Cubic La4Si3 from first principles

The starting structure is a calculated one, made by putting other elements into a structure from the Materials Project or the Crystallography Open Database and relaxing it with the learned potential PET-OMat.

Structure relaxed by r2SCAN in our DFT code. Relaxed separately: PBEsol (our DFT code), the machine-learned potential PET-MAD-S 1.6 and the hybrid HSE06 (our DFT code).

Computing times, on virtual CPUs of a shared AMD EPYC server
Method | k-points | One run
r2SCAN (our DFT code) | 5×5×5 | 84 s on 1 CPU
r2SCAN (VASP) | 5×5×5 | not given
PBEsol (our DFT code) | 5×5×5 | 49 s on 1 CPU
rSCAN (VASP) | 5×5×5 | not given
MS0 (VASP) | 5×5×5 | not given
HSE06 (our DFT code) | 5×5×5 | 68 s on 8 CPUs
PET-MAD-S 1.6 | n/a | under 1 s on 1 CPU
One run is the wall time to compute the 14-atom cell from scratch, at fixed geometry with those k-points, plus any analysis of its bands, orbitals and charges, which differs between methods.

HSE06 tends to make a metal's bands too wide and its moments too large, so a GGA is often nearer to measurement. The density of states is a broadened average over interpolated bands, and can be 20% or more from the value at the Fermi level itself. A review of the runs doubts the density of states, as the average over energy may be far from the value at the Fermi level itself, and can even change the other way.

Formation energy (eV/atom): r2SCAN gives −0.766, PBEsol gives −0.651, PET-MAD-S 1.6 gives −0.767, HSE06 gives −0.774
Bulk modulus (GPa): PBEsol gives 54, PET-MAD-S 1.6 gives 60, HSE06 gives 53
Density of states within 0.4 eV of E_F (states/eV per atom): r2SCAN gives 0.42, PBEsol gives 0.67, HSE06 gives 0.31
Shear modulus (GPa): PBEsol gives 31, PET-MAD-S 1.6 gives 29, HSE06 gives 33

At 0 K, PBEsol finds no imaginary vibration at the zone centre.

The crystal is cubic (I-43d). Its primitive cell in POSCAR format:
La4Si3
1.0
-4.6735 4.6735 -4.6735
4.6735 4.6735 4.6735
4.6735 -4.6735 -4.6735
Si La
6 8
Direct
0.125 0.75 0.375
0.625 0.375 0.75
0.375 0.25 0.125
0.875 0.125 0.25
0.75 0.875 0.625
0.25 0.625 0.875
0.5 0 0.867
0.867 0.5 0.5
0 0.367 0
0.633 0.633 0.133
0.367 0.5 0.5
0.5 0 0.367
0.133 0.133 0.633
0 0.867 0